Relaxed structures from a DFT study of Ru on B's site in BP (F-43m)

They can include metastable forms and reference structures, such as a clean host or a free molecule. Learned potentials proposed many of the starting structures, and made any amorphous part.

A periodic cell (B26P27Ru, charge -1), relaxed in r2SCAN:
54
Lattice="-6.8043 0 6.8043 0 6.8043 6.8043 -6.8043 6.8043 0" pbc="T T T"
B -2.34 2.345 0.035
B -4.478 4.477 0.023
B -4.542 2.255 2.304
B -6.808 4.547 2.267
B -2.254 4.545 2.304
B -9.059 6.794 2.271
B -4.546 6.81 2.266
B -6.791 9.061 2.269
P -3.398 3.4 3.419
P -5.672 5.674 3.393
P -7.928 7.93 3.396
B -6.82 2.323 4.527
B -11.305 6.775 4.548
B -6.799 6.802 4.549
B -2.311 6.82 4.531
B -6.771 11.295 4.543
B -9.067 4.537 4.55
B -4.541 4.544 4.554
B -9.059 9.06 4.552
B -4.534 9.068 4.55
P -5.673 3.407 5.675
P -7.932 5.671 5.676
P -3.402 5.675 5.676
P -10.197 7.927 5.677
P -5.667 7.934 5.676
P -7.925 10.197 5.675
B -6.804 4.537 6.826
B -9.066 6.798 6.827
B -4.532 6.806 6.827
B -11.337 9.071 6.805
B -6.797 9.065 6.826
B -9.067 11.335 6.805
P -10.203 5.663 7.948
P -12.459 7.946 7.947
P -10.203 10.204 7.929
P -5.662 10.202 7.948
P -7.941 3.402 7.951
P -5.667 5.67 7.956
P -7.934 7.934 7.957
P -3.397 7.944 7.951
P -7.942 12.454 7.951
B -6.8 6.802 9.108
B -9.073 9.076 9.086
B -11.331 11.332 9.085
P -10.226 7.932 10.189
P -12.473 10.182 10.192
P -7.93 10.234 10.185
P -10.187 12.475 10.197
P -7.922 5.676 10.25
P -5.678 7.927 10.251
P -8.21 8.226 12.338
P -12.285 12.272 12.432
P -10.211 10.213 12.479
Ru -6.862 6.856 13.299

A periodic cell (B26P27Ru, charge -3), relaxed in r2SCAN:
54
Lattice="-6.8043 0 6.8043 0 6.8043 6.8043 -6.8043 6.8043 0" pbc="T T T"
B -2.326 2.314 0.025
B -4.501 4.478 0.023
B -9.058 6.787 2.269
B -4.569 6.806 2.267
B -6.805 9.045 2.269
P -3.411 3.394 3.397
P -5.682 5.665 3.392
P -7.943 7.927 3.392
B -2.314 6.805 4.523
B -6.798 11.288 4.517
B -9.079 4.531 4.551
B -4.548 4.531 4.554
B -6.813 6.796 4.552
B -9.077 9.062 4.554
B -4.546 9.062 4.552
P -5.681 3.39 5.667
P -7.953 5.659 5.672
P -3.404 5.666 5.67
P -10.221 7.925 5.668
P -5.673 7.934 5.671
P -7.944 10.203 5.668
B -6.815 4.526 6.821
B -9.084 6.794 6.823
B -4.541 6.798 6.823
B -11.361 9.055 6.818
B -6.811 9.067 6.822
B -9.07 11.341 6.82
P -7.955 3.383 7.942
P -10.229 5.657 7.938
P -5.676 5.663 7.946
P -12.509 7.914 7.946
P -7.95 7.929 7.946
P -3.398 7.937 7.939
P -10.215 10.197 7.932
P -5.672 10.21 7.942
P -7.923 12.483 7.948
B -9.062 4.551 9.08
B -6.813 6.796 9.1
B -4.564 9.042 9.08
B -9.083 9.068 9.092
B -11.347 11.329 9.092
B -6.821 11.352 9.074
P -7.951 5.658 10.228
P -10.232 7.921 10.191
P -5.674 7.934 10.228
P -12.487 10.181 10.192
P -7.942 10.215 10.192
P -10.199 12.474 10.191
B -6.826 9.108 11.322
B -11.312 13.588 11.325
P -8.193 8.189 12.314
P -12.248 12.219 12.322
P -10.216 10.201 12.483
Ru -6.821 6.802 13.246

A periodic cell (B26P27Ru, charge -2, atomic moments summing to 0.5 μB), relaxed in r2SCAN:
54
Lattice="-6.8043 0 6.8043 0 6.8043 6.8043 -6.8043 6.8043 0" pbc="T T T"
B -2.328 2.334 0.037
B -4.49 4.488 0.024
B -4.546 2.252 2.293
B -6.811 4.555 2.272
B -9.052 6.793 2.276
B -4.556 6.814 2.271
B -6.792 9.056 2.276
P -3.399 3.401 3.415
P -5.673 5.675 3.398
P -7.93 7.932 3.399
B -6.814 2.318 4.525
B -11.3 6.782 4.536
B -2.308 6.813 4.529
B -6.778 11.295 4.532
B -9.068 4.537 4.557
B -4.54 4.542 4.559
B -6.801 6.803 4.556
B -9.062 9.064 4.557
B -4.534 9.069 4.557
P -5.671 3.401 5.677
P -7.936 5.669 5.68
P -3.397 5.673 5.678
P -10.204 7.93 5.677
P -5.666 7.937 5.68
P -7.929 10.204 5.676
B -6.803 4.534 6.828
B -9.071 6.8 6.829
B -4.53 6.805 6.829
B -11.344 9.066 6.817
B -6.799 9.07 6.828
B -9.062 11.343 6.817
P -10.213 5.666 7.948
P -10.202 10.204 7.934
P -5.664 10.212 7.949
P -7.941 3.396 7.952
P -5.665 5.669 7.956
P -12.484 7.934 7.951
P -7.936 7.936 7.956
P -3.391 7.943 7.951
P -7.927 12.477 7.952
B -9.056 4.55 9.097
B -6.801 6.803 9.107
B -9.072 9.075 9.094
B -11.332 11.333 9.092
P -7.931 5.67 10.243
P -10.225 7.93 10.195
P -5.669 7.933 10.243
P -12.474 10.186 10.197
P -7.929 10.23 10.193
P -10.187 12.477 10.198
P -8.204 8.219 12.319
P -12.271 12.26 12.379
P -10.211 10.213 12.489
Ru -6.842 6.841 13.272

A periodic cell (B63P64Ru, charge -1), relaxed in r2SCAN:
128
Lattice="-9.0723 0 9.0723 0 9.0723 9.0723 -9.0723 9.0723 0" pbc="T T T"
B -2.327 2.319 0.023
B -11.341 9.062 2.283
B -9.051 11.337 2.289
P -3.397 3.396 3.399
P -5.667 5.668 3.401
P -7.931 7.935 3.403
P -10.197 10.201 3.404
B -4.531 4.529 4.537
B -11.336 6.799 4.536
B -6.802 6.8 4.541
B -13.605 9.07 4.535
B -9.066 9.064 4.54
B -11.332 11.332 4.536
B -6.8 11.333 4.535
B -9.068 13.606 4.537
P -5.668 3.396 5.67
P -7.937 5.665 5.666
P -3.397 5.67 5.67
P -10.202 7.934 5.67
P -5.666 7.94 5.664
P -12.47 10.205 5.67
P -7.934 10.204 5.67
P -10.203 12.474 5.669
B -9.045 2.319 6.739
B -2.335 9.04 6.73
B -6.803 4.527 6.809
B -13.603 6.799 6.803
B -9.068 6.795 6.806
B -4.534 6.801 6.807
B -15.858 9.062 6.798
B -11.335 9.067 6.805
B -6.8 9.066 6.805
B -13.604 11.332 6.808
B -9.068 11.336 6.805
B -4.535 11.332 6.801
B -11.333 13.606 6.808
B -6.802 13.604 6.803
B -9.059 15.86 6.799
P -7.931 3.387 7.94
P -10.202 5.662 7.936
P -5.668 5.668 7.934
P -12.469 7.933 7.937
P -7.934 7.933 7.937
P -3.393 7.932 7.935
P -14.735 10.199 7.942
P -10.202 10.204 7.939
P -5.667 10.203 7.936
P -12.471 12.474 7.938
P -7.934 12.472 7.937
P -10.197 14.742 7.941
B -9.068 4.522 9.072
B -11.335 6.794 9.072
B -6.8 6.797 9.074
B -13.599 9.064 9.075
B -9.067 9.065 9.073
B -4.528 9.066 9.071
B -15.853 11.334 9.087
B -11.336 11.336 9.073
B -6.799 11.334 9.072
B -13.604 13.607 9.073
B -9.067 13.601 9.074
B -4.554 13.622 9.068
B -11.337 15.862 9.081
P -10.198 3.387 10.209
P -12.473 5.665 10.204
P -7.934 5.661 10.206
P -14.736 7.936 10.209
P -10.203 7.932 10.204
P -5.663 7.934 10.206
P -12.469 10.204 10.207
P -7.933 10.204 10.204
P -3.396 10.203 10.209
P -14.729 12.478 10.206
P -10.202 12.472 10.207
P -5.669 12.476 10.203
P -12.475 14.736 10.204
P -7.936 14.743 10.207
P -16.93 10.212 10.286
P -10.215 16.966 10.255
B -11.331 4.526 11.337
B -13.6 6.799 11.339
B -9.069 6.796 11.34
B -11.335 9.064 11.341
B -6.799 9.068 11.34
B -13.604 11.334 11.342
B -9.066 11.334 11.34
B -4.534 11.332 11.337
B -15.869 13.602 11.344
B -11.336 13.605 11.34
B -6.802 13.602 11.338
B -13.604 15.869 11.343
B -15.84 9.071 11.372
B -9.075 15.862 11.353
P -10.206 5.666 12.472
P -12.476 7.939 12.474
P -7.933 7.934 12.474
P -14.734 10.197 12.477
P -10.201 10.203 12.471
P -5.668 10.209 12.472
P -17.007 12.48 12.484
P -12.468 12.47 12.473
P -7.936 12.477 12.472
P -14.738 14.739 12.476
P -10.199 14.743 12.471
P -12.478 17.009 12.481
B -11.333 6.801 13.607
B -13.629 9.077 13.584
B -9.068 9.065 13.611
B -11.336 11.331 13.605
B -6.804 11.331 13.607
B -13.602 13.601 13.611
B -9.073 13.624 13.584
B -15.871 15.87 13.609
P -10.204 7.93 14.745
P -12.508 10.189 14.702
P -7.929 10.202 14.743
P -14.741 12.47 14.743
P -10.19 12.501 14.706
P -17.009 14.735 14.736
P -12.468 14.74 14.743
P -14.73 17.009 14.734
B -11.336 13.601 15.874
P -10.539 10.508 16.668
P -12.502 12.498 17.017
P -14.74 14.741 17.008
P -16.953 16.958 16.992
Ru -9.241 9.288 17.962
B -15.859 15.86 18.142

A periodic cell (B63P64Ru, charge -1), relaxed in r2SCAN:
128
Lattice="-9.0723 0 9.0723 0 9.0723 9.0723 -9.0723 9.0723 0" pbc="T T T"
B -2.326 2.328 0.039
B -11.34 9.053 2.287
B -9.056 11.342 2.286
P -3.395 3.396 3.4
P -5.665 5.665 3.402
P -7.933 7.931 3.402
P -10.197 10.196 3.405
B -4.53 4.531 4.537
B -11.337 6.8 4.535
B -6.8 6.801 4.54
B -9.065 9.065 4.539
B -11.333 11.333 4.535
P -5.667 3.396 5.671
P -7.935 5.665 5.666
P -3.396 5.667 5.671
P -10.201 7.931 5.671
P -5.665 7.934 5.667
P -12.47 10.201 5.67
P -7.932 10.2 5.671
P -10.201 12.47 5.67
B -9.024 2.329 6.739
B -2.328 9.029 6.739
B -11.333 4.533 6.807
B -6.801 4.533 6.807
B -13.604 6.8 6.803
B -9.066 6.799 6.805
B -4.531 6.802 6.808
B -15.854 9.054 6.8
B -11.335 9.068 6.803
B -6.798 9.068 6.805
B -13.605 11.334 6.806
B -9.066 11.336 6.803
B -4.532 11.335 6.806
B -11.334 13.605 6.806
B -9.056 15.855 6.8
P -7.924 3.393 7.942
P -10.199 5.664 7.94
P -5.666 5.665 7.935
P -12.468 7.932 7.939
P -7.932 7.932 7.938
P -3.392 7.924 7.942
P -14.735 10.197 7.942
P -10.201 10.201 7.939
P -5.664 10.199 7.94
P -12.47 12.47 7.939
P -7.933 12.468 7.939
P -10.198 14.734 7.943
B -9.066 4.526 9.072
B -11.334 6.798 9.072
B -6.798 6.799 9.072
B -13.601 9.066 9.074
B -9.066 9.068 9.072
B -4.525 9.067 9.073
B -15.853 11.341 9.085
B -11.336 11.337 9.074
B -6.797 11.336 9.072
B -13.606 13.606 9.073
B -9.065 13.602 9.075
B -11.34 15.853 9.085
P -10.198 3.393 10.213
P -12.474 5.664 10.203
P -7.933 5.662 10.207
P -14.738 7.932 10.206
P -10.203 7.932 10.207
P -5.663 7.933 10.207
P -16.962 10.215 10.249
P -12.469 10.2 10.208
P -7.932 10.203 10.207
P -3.39 10.196 10.213
P -14.73 12.476 10.204
P -10.201 12.469 10.208
P -5.663 12.473 10.204
P -12.477 14.729 10.204
P -7.932 14.738 10.206
P -10.215 16.952 10.258
B -11.333 4.533 11.337
B -13.6 6.801 11.338
B -9.067 6.799 11.34
B -15.864 9.073 11.348
B -11.334 9.068 11.342
B -6.798 9.068 11.341
B -13.604 11.338 11.339
B -9.067 11.336 11.342
B -4.53 11.332 11.337
B -15.869 13.604 11.341
B -11.337 13.605 11.34
B -6.799 13.601 11.339
B -13.603 15.871 11.342
B -9.07 15.857 11.355
P -10.205 5.665 12.473
P -12.474 7.934 12.473
P -7.934 7.933 12.476
P -14.744 10.2 12.468
P -10.2 10.2 12.476
P -5.665 10.204 12.473
P -17.007 12.477 12.482
P -12.466 12.466 12.474
P -7.935 12.474 12.474
P -14.737 14.736 12.476
P -10.199 14.74 12.471
P -12.477 17.008 12.482
B -11.332 6.802 13.607
B -13.631 9.072 13.582
B -9.066 9.068 13.613
B -15.872 11.338 13.608
B -11.334 11.335 13.608
B -6.801 11.333 13.607
B -18.14 13.607 13.606
B -13.601 13.603 13.61
B -9.073 13.63 13.584
B -15.87 15.872 13.608
B -13.606 18.139 13.607
P -10.198 7.925 14.745
P -12.505 10.183 14.708
P -7.925 10.197 14.746
P -14.738 12.467 14.745
P -10.183 12.504 14.71
P -17.007 14.73 14.736
P -12.466 14.738 14.746
P -14.73 17.007 14.737
B -15.872 13.605 15.876
P -10.561 10.566 16.645
P -12.503 12.504 17.029
P -14.744 14.743 17.014
P -16.962 16.961 16.999
Ru -9.294 9.282 17.928
B -13.629 13.631 18.137
B -15.86 15.861 18.14

A periodic cell (B63P64Ru, charge +1), relaxed in r2SCAN:
128
Lattice="-9.0723 0 9.0723 0 9.0723 9.0723 -9.0723 9.0723 0" pbc="T T T"
B -2.299 2.3 0.007
B -4.535 4.536 0.008
B -6.773 6.773 0.007
B -2.297 0.008 2.296
B -4.538 2.269 2.269
B -0.008 2.3 2.298
B -6.804 4.535 2.269
B -9.065 6.774 2.298
B -4.535 6.805 2.269
B -6.771 9.065 2.301
P -3.4 3.4 3.401
P -5.672 5.671 3.401
P -7.941 7.94 3.411
P -10.205 10.205 3.41
B -4.535 0.005 4.536
B -6.802 2.27 4.534
B -9.066 4.537 4.537
B -4.535 4.537 4.533
B -0.006 4.536 4.536
B -11.341 6.803 4.538
B -6.804 6.805 4.538
B -2.269 6.803 4.534
B -9.074 9.073 4.541
B -4.536 9.065 4.537
B -11.34 11.341 4.538
B -6.803 11.342 4.539
P -5.669 3.403 5.67
P -7.937 5.671 5.671
P -3.402 5.67 5.67
P -10.208 7.937 5.672
P -5.671 7.937 5.672
P -12.474 10.206 5.67
P -7.938 10.208 5.672
P -10.206 12.475 5.67
B -6.772 0.009 6.772
B -9.064 2.302 6.77
B -4.534 2.27 6.803
B -11.34 4.54 6.804
B -6.802 4.539 6.803
B -2.27 4.534 6.803
B -13.605 6.804 6.804
B -9.071 6.806 6.804
B -4.538 6.803 6.804
B -0.009 6.771 6.77
B -11.34 9.074 6.803
B -6.805 9.072 6.804
B -2.303 9.064 6.768
B -9.074 11.34 6.804
B -4.539 11.341 6.804
B -6.804 13.605 6.804
P -7.939 3.411 7.939
P -10.206 5.674 7.938
P -5.67 5.67 7.939
P -12.47 7.938 7.937
P -7.939 7.939 7.939
P -3.412 7.94 7.94
P -14.734 10.205 7.938
P -10.207 10.206 7.939
P -5.673 10.207 7.938
P -12.475 12.475 7.939
P -7.937 12.47 7.937
P -10.205 14.733 7.939
B -6.773 2.301 9.063
B -9.072 4.542 9.071
B -4.537 4.537 9.067
B -11.339 6.806 9.073
B -6.804 6.805 9.071
B -2.299 6.773 9.063
B -13.602 9.074 9.07
B -9.072 9.073 9.072
B -4.542 9.072 9.073
B -11.341 11.341 9.071
B -6.805 11.34 9.074
B -9.073 13.602 9.071
P -10.205 3.412 10.204
P -12.473 5.672 10.207
P -7.937 5.673 10.207
P -14.732 7.941 10.203
P -10.206 7.94 10.207
P -5.673 7.937 10.208
P -12.472 10.208 10.207
P -7.939 10.206 10.207
P -3.411 10.204 10.204
P -14.724 12.493 10.21
P -10.208 12.472 10.208
P -5.671 12.474 10.207
P -12.493 14.724 10.209
P -7.941 14.732 10.203
P -16.887 10.329 10.328
P -10.328 16.888 10.326
B -11.34 4.539 11.341
B -6.804 4.539 11.34
B -9.073 6.805 11.339
B -4.538 6.804 11.341
B -11.34 9.073 11.339
B -6.803 9.074 11.34
B -13.605 11.342 11.341
B -9.071 11.342 11.34
B -11.341 13.607 11.341
P -10.205 5.672 12.473
P -12.472 7.938 12.473
P -7.936 7.937 12.47
P -14.722 10.21 12.494
P -10.206 10.207 12.471
P -5.67 10.205 12.474
P -17.007 12.493 12.492
P -12.474 12.474 12.474
P -7.939 12.474 12.475
P -14.743 14.742 12.473
P -10.208 14.723 12.494
P -12.492 17.008 12.492
B -6.803 6.804 13.604
B -9.071 9.073 13.601
B -11.34 11.341 13.604
B -13.609 13.609 13.608
P -10.203 7.94 14.731
P -12.494 10.212 14.722
P -7.938 10.205 14.732
P -14.742 12.474 14.743
P -10.211 12.493 14.723
P -17.005 14.722 14.722
P -12.474 14.742 14.743
P -14.722 17.005 14.723
P -10.331 10.33 16.883
P -16.885 16.884 16.883
P -12.493 12.493 17.007
P -14.722 14.722 17.007
Ru -9.072 9.078 18.133

A periodic cell (B63P64Ru, atomic moments summing to 0.6 μB), relaxed in r2SCAN:
128
Lattice="-9.0723 0 9.0723 0 9.0723 9.0723 -9.0723 9.0723 0" pbc="T T T"
B -2.321 2.317 0.003
B -4.544 4.544 -0.001
B -6.772 6.772 0.001
B -9.068 6.771 2.297
B -6.767 9.069 2.3
B -9.069 11.353 2.288
P -3.398 3.398 3.397
P -5.669 5.669 3.4
P -7.935 7.935 3.405
P -10.203 10.2 3.404
B -9.069 4.546 4.524
B -4.533 4.533 4.532
B -6.803 6.803 4.538
B -9.07 9.069 4.537
B -4.545 9.07 4.525
B -11.337 11.337 4.535
P -5.669 3.4 5.668
P -7.936 5.667 5.669
P -3.401 5.67 5.668
P -10.206 7.934 5.668
P -5.668 7.936 5.668
P -12.474 10.203 5.667
P -7.936 10.205 5.669
P -10.205 12.474 5.667
B -9.062 2.321 6.744
B -2.325 9.063 6.743
B -6.803 4.533 6.805
B -9.069 6.802 6.802
B -4.535 6.803 6.805
B -15.852 9.068 6.785
B -11.338 9.071 6.801
B -6.803 9.07 6.802
B -13.605 11.338 6.802
B -9.072 11.339 6.802
B -11.338 13.607 6.803
B -6.805 13.608 6.804
B -9.069 15.854 6.787
P -7.938 3.4 7.939
P -10.206 5.67 7.935
P -5.668 5.667 7.936
P -12.471 7.936 7.935
P -7.936 7.936 7.937
P -3.403 7.937 7.937
P -14.735 10.202 7.937
P -10.205 10.203 7.937
P -5.669 10.206 7.934
P -12.474 12.474 7.937
P -7.937 12.47 7.936
P -10.203 14.736 7.939
B -9.071 4.536 9.069
B -4.533 4.537 9.069
B -11.339 6.802 9.071
B -6.802 6.801 9.07
B -13.603 9.07 9.071
B -9.07 9.07 9.071
B -4.536 9.07 9.069
B -11.339 11.34 9.069
B -6.802 11.339 9.071
B -15.847 11.357 9.072
B -9.07 13.603 9.071
B -11.357 15.852 9.072
P -10.202 3.399 10.199
P -12.473 5.667 10.204
P -7.935 5.667 10.205
P -14.734 7.936 10.205
P -10.205 7.936 10.204
P -5.667 7.934 10.205
P -12.471 10.206 10.205
P -7.936 10.204 10.204
P -3.401 10.202 10.202
P -14.726 12.487 10.204
P -10.206 12.472 10.205
P -5.667 12.473 10.203
P -12.485 14.729 10.204
P -7.936 14.735 10.205
P -16.899 10.271 10.309
P -10.267 16.908 10.301
B -11.335 4.533 11.336
B -13.603 6.802 11.338
B -9.071 6.802 11.338
B -11.339 9.07 11.338
B -6.801 9.071 11.338
B -13.606 11.34 11.338
B -9.069 11.34 11.338
B -4.535 11.335 11.336
B -15.873 13.607 11.34
B -11.339 13.607 11.338
B -6.802 13.603 11.338
B -13.608 15.872 11.34
B -11.355 18.139 11.358
P -10.205 5.667 12.472
P -12.474 7.936 12.473
P -7.935 7.936 12.471
P -14.726 10.204 12.486
P -10.206 10.206 12.469
P -5.667 10.204 12.473
P -17.011 12.484 12.483
P -12.474 12.474 12.47
P -7.937 12.475 12.473
P -14.743 14.741 12.475
P -10.204 14.728 12.484
P -12.484 17.009 12.483
B -9.072 4.535 13.606
B -11.336 6.803 13.606
B -6.803 6.803 13.607
B -9.071 9.072 13.603
B -4.534 9.07 13.604
B -15.876 11.34 13.606
B -11.342 11.342 13.6
B -6.803 11.337 13.604
B -13.608 13.607 13.608
B -11.34 15.874 13.606
P -10.202 7.938 14.737
P -12.506 10.204 14.706
P -7.936 10.202 14.737
P -14.747 12.474 14.741
P -10.205 12.506 14.707
P -17.011 14.729 14.728
P -12.474 14.745 14.741
P -14.728 17.01 14.727
B -13.613 11.342 15.87
B -11.341 13.613 15.871
B -13.608 15.876 15.875
P -10.424 10.419 16.781
P -16.913 16.915 16.947
P -12.504 12.505 17.007
P -14.728 14.728 17.01
Ru -9.159 9.167 18.057

A periodic cell (B26P27Ru, charge +1), relaxed in r2SCAN:
54
Lattice="-6.8043 0 6.8043 0 6.8043 6.8043 -6.8043 6.8043 0" pbc="T T T"
Ru -6.805 6.806 0.059
B -2.296 0.021 2.293
B -4.538 2.269 2.269
B -0.013 2.297 2.293
B -6.792 4.509 2.293
B -2.267 4.537 2.269
B -4.51 6.786 2.292
P -3.403 3.403 3.397
P -5.676 5.674 3.403
P -7.934 7.937 3.403
B -4.521 0.016 4.52
B -6.796 2.286 4.52
B -9.07 4.539 4.539
B -4.54 4.538 4.536
B -0.01 4.521 4.52
B -6.805 6.806 4.538
B -2.285 6.79 4.52
B -9.07 9.072 4.536
B -4.54 9.072 4.539
P -5.676 3.411 5.666
P -7.937 5.673 5.666
P -3.413 5.674 5.666
P -10.198 7.936 5.666
P -5.672 7.938 5.666
P -7.934 10.2 5.666
B -4.515 2.291 6.781
B -6.805 4.541 6.804
B -2.291 4.516 6.781
B -9.07 6.805 6.805
B -4.54 6.806 6.804
B -6.805 9.069 6.805
P -7.938 3.411 7.926
P -10.198 5.669 7.925
P -5.672 5.673 7.932
P -7.937 7.937 7.933
P -3.411 7.941 7.926
P -10.207 10.208 7.945
P -5.672 10.2 7.926
P -12.339 8.074 8.067
P -8.075 12.341 8.067
B -4.543 4.542 9.074
B -6.805 6.805 9.07
B -9.067 9.069 9.074
P -7.934 5.673 10.196
P -10.199 7.941 10.207
P -5.675 7.937 10.196
P -12.475 10.216 10.207
P -7.939 10.2 10.207
P -10.215 12.474 10.207
P -8.046 8.045 12.363
P -12.368 12.37 12.363
P -10.207 10.207 12.467
B -9.099 9.1 13.603
B -11.315 11.315 13.602

A periodic cell (B26P27Ru, net moment 1 μB), relaxed in HSE06:
54
Lattice="-6.8043 0 6.8043 0 6.8043 6.8043 -6.8043 6.8043 0" pbc="T T T"
B -2.312 2.316 0.012
B -4.49 4.49 0.012
B -2.276 0.007 2.281
B -4.542 2.263 2.288
B -0.001 2.279 2.281
B -6.802 4.527 2.281
B -2.261 4.544 2.288
B -4.527 6.799 2.281
P -3.401 3.403 3.407
P -5.675 5.675 3.398
P -7.933 7.936 3.398
B -6.816 2.303 4.528
B -9.072 4.537 4.546
B -4.54 4.543 4.545
B -11.312 6.798 4.53
B -6.804 6.805 4.543
B -2.296 6.813 4.53
B -9.067 9.068 4.544
B -4.535 9.074 4.546
B -6.792 11.308 4.528
P -5.677 3.411 5.67
P -7.937 5.672 5.67
P -3.408 5.678 5.671
P -10.199 7.933 5.671
P -5.67 7.938 5.67
P -7.93 10.2 5.67
B -4.525 2.281 6.794
B -6.806 4.541 6.815
B -2.278 4.525 6.794
B -9.069 6.803 6.815
B -4.538 6.808 6.816
B -6.801 9.069 6.815
P -7.941 3.409 7.937
P -10.201 5.667 7.937
P -5.671 5.673 7.943
P -7.936 7.937 7.943
P -3.406 7.944 7.937
P -10.206 10.207 7.936
P -5.667 10.202 7.938
P -12.405 8.01 8.01
P -8.007 12.405 8.01
B -6.803 6.805 9.088
B -9.071 9.073 9.08
B -11.341 11.342 9.08
P -7.928 5.678 10.224
P -10.214 7.938 10.198
P -5.679 7.933 10.224
P -12.476 10.197 10.196
P -7.935 10.218 10.196
P -10.198 12.477 10.198
P -8.106 8.114 12.382
P -12.306 12.301 12.382
P -10.206 10.208 12.484
Ru -6.804 6.806 13.49

A periodic cell (B26P27Ru, charge -1), relaxed in HSE06:
54
Lattice="-6.8043 0 6.8043 0 6.8043 6.8043 -6.8043 6.8043 0" pbc="T T T"
B -2.346 2.352 0.039
B -4.471 4.47 0.028
B -4.544 2.255 2.307
B -6.812 4.548 2.264
B -2.253 4.546 2.307
B -9.058 6.793 2.268
P -3.399 3.401 3.421
P -5.672 5.673 3.391
P -7.929 7.932 3.393
B -6.829 2.323 4.529
B -9.067 4.537 4.549
B -11.303 6.77 4.548
B -6.8 6.802 4.545
B -2.312 6.829 4.533
B -4.534 9.068 4.549
B -6.765 11.294 4.545
B -4.542 4.544 4.553
B -9.06 9.06 4.551
P -5.675 3.407 5.675
P -7.933 5.672 5.675
P -3.403 5.677 5.676
P -10.197 7.927 5.676
P -5.669 7.934 5.675
P -7.925 10.196 5.675
B -6.805 4.539 6.825
B -9.065 6.799 6.825
B -4.535 6.807 6.825
B -11.337 9.071 6.804
B -6.797 9.065 6.825
B -9.069 11.336 6.804
P -10.199 5.664 7.95
P -12.463 7.942 7.94
P -10.203 10.204 7.928
P -5.663 10.2 7.95
P -7.939 12.46 7.941
P -7.94 3.407 7.952
P -5.668 5.672 7.954
P -7.933 7.934 7.954
P -3.403 7.943 7.953
B -11.351 6.812 9.068
B -6.801 6.803 9.107
B -13.594 9.061 9.071
B -9.072 9.076 9.082
B -11.333 11.334 9.081
P -10.227 7.932 10.186
P -12.473 10.184 10.19
P -7.93 10.233 10.183
P -10.187 12.475 10.194
P -7.921 5.679 10.253
P -5.68 7.926 10.253
P -8.2 8.216 12.365
P -12.279 12.268 12.443
P -10.211 10.214 12.485
Ru -6.848 6.845 13.297

A periodic cell (B26P27Ru, charge -3), relaxed in HSE06:
54
Lattice="-6.8043 0 6.8043 0 6.8043 6.8043 -6.8043 6.8043 0" pbc="T T T"
B -2.327 2.315 0.025
B -4.498 4.476 0.023
B -4.57 6.812 2.266
B -6.799 9.044 2.268
P -3.411 3.394 3.398
P -5.683 5.666 3.388
P -7.943 7.927 3.389
B -6.813 6.796 4.547
B -2.316 6.811 4.522
B -4.545 9.063 4.549
B -6.794 11.288 4.519
B -4.549 4.531 4.552
B -9.077 9.061 4.552
P -5.68 3.388 5.668
P -7.952 5.66 5.672
P -3.403 5.664 5.669
P -10.224 7.928 5.669
P -5.674 7.933 5.671
P -7.946 10.205 5.667
B -6.814 4.525 6.819
B -9.085 6.796 6.82
B -4.541 6.797 6.82
B -11.361 9.055 6.823
B -6.812 9.068 6.819
B -9.07 11.342 6.822
P -7.953 3.382 7.944
P -10.23 5.658 7.941
P -5.678 5.663 7.948
P -12.516 7.908 7.939
P -7.948 7.929 7.948
P -3.396 7.935 7.941
P -10.215 10.198 7.931
P -5.674 10.211 7.944
P -7.916 12.491 7.938
B -9.062 4.552 9.079
B -6.813 6.796 9.103
B -4.565 9.041 9.079
B -9.083 9.068 9.091
B -11.347 11.329 9.091
B -6.827 11.354 9.072
B -9.056 13.585 9.07
P -7.952 5.659 10.236
P -10.232 7.92 10.191
P -5.674 7.933 10.236
P -12.489 10.182 10.194
P -7.94 10.215 10.194
P -10.198 12.476 10.191
B -6.83 9.109 11.324
B -11.31 13.584 11.326
B -9.081 11.334 11.354
P -8.189 8.183 12.324
P -12.248 12.22 12.327
P -10.216 10.199 12.488
Ru -6.817 6.801 13.239

A periodic cell (B26P27Ru, charge -2, net moment 1 μB), relaxed in HSE06:
54
Lattice="-6.8043 0 6.8043 0 6.8043 6.8043 -6.8043 6.8043 0" pbc="T T T"
B -2.329 2.335 0.033
B -4.486 4.484 0.023
B -6.816 4.555 2.272
B -9.052 6.789 2.275
B -4.556 6.819 2.27
B -6.788 9.057 2.276
P -3.4 3.402 3.413
P -5.673 5.674 3.397
P -7.932 7.934 3.399
B -6.821 2.317 4.526
B -11.298 6.776 4.533
B -2.309 6.821 4.529
B -6.773 11.294 4.531
B -9.07 4.535 4.554
B -4.539 4.541 4.559
B -6.802 6.804 4.553
B -9.065 9.066 4.558
B -4.532 9.071 4.554
P -5.671 3.399 5.677
P -7.937 5.669 5.679
P -3.395 5.674 5.678
P -10.208 7.931 5.678
P -5.666 7.938 5.679
P -7.93 10.208 5.676
B -6.803 4.534 6.826
B -9.072 6.801 6.827
B -4.531 6.806 6.827
B -11.346 9.065 6.823
B -6.8 9.072 6.826
B -9.061 11.345 6.823
P -10.215 5.667 7.949
P -12.493 7.928 7.949
P -10.203 10.204 7.934
P -7.919 12.487 7.949
P -7.94 3.395 7.952
P -5.668 5.671 7.956
P -7.935 7.936 7.956
P -3.39 7.943 7.951
P -5.665 10.215 7.95
B -9.057 4.551 9.095
B -6.801 6.803 9.11
B -9.072 9.075 9.092
B -4.547 9.057 9.095
B -11.333 11.334 9.09
P -7.932 5.671 10.247
P -10.226 7.928 10.194
P -5.67 7.934 10.248
P -12.477 10.185 10.196
P -7.927 10.229 10.194
P -10.185 12.48 10.196
P -8.193 8.207 12.336
P -12.267 12.257 12.379
P -10.21 10.212 12.494
Ru -6.833 6.832 13.272
